Relaxed structures: PtCuAl2

Shear strain was applied to PtCuAl2 between [100] and [010]. The strain is the decrease of the right angle between them, in hundredths of a radian. Only the atoms relaxed in the strained cells.

PtCuAl2 (P21), +1.2% shear strain between [100] and [010], relaxed in PBEsol (VASP):
8
Lattice="4.7285 0.0284 0 0.0292 4.8719 0 -0.0939 -0.0006 4.8226" pbc="T T T"
Al 1.882 3.17 0.769
Cu 4.253 4.162 0.757
Pt 1.842 0.71 1.585
Al 4.243 1.736 1.651
Pt 2.832 3.173 3.229
Al 0.429 4.167 3.176
Al 2.775 0.757 4.047
Cu 0.398 1.724 4.075

PtCuAl2 (P21), +2.4% shear strain between [100] and [010], relaxed in PBEsol (VASP):
8
Lattice="4.7285 0.0568 0 0.0584 4.8719 0 -0.0939 -0.0011 4.8226" pbc="T T T"
Al 1.901 3.174 0.766
Cu 4.269 4.177 0.761
Pt 1.853 0.713 1.581
Al 4.253 1.752 1.653
Pt 2.861 3.2 3.227
Al 0.457 4.177 3.178
Al 2.779 0.783 4.043
Cu 0.4 1.734 4.081

PtCuAl2 (P21), +3.6% shear strain between [100] and [010], relaxed in PBEsol (VASP):
8
Lattice="4.7285 0.0852 0 0.0876 4.8719 0 -0.0939 -0.0017 4.8226" pbc="T T T"
Al 1.92 3.179 0.763
Cu 4.286 4.192 0.762
Pt 1.862 0.718 1.578
Al 4.262 1.767 1.655
Pt 2.889 3.228 3.224
Al 0.485 4.185 3.18
Al 2.782 0.809 4.04
Cu 0.402 1.743 4.088
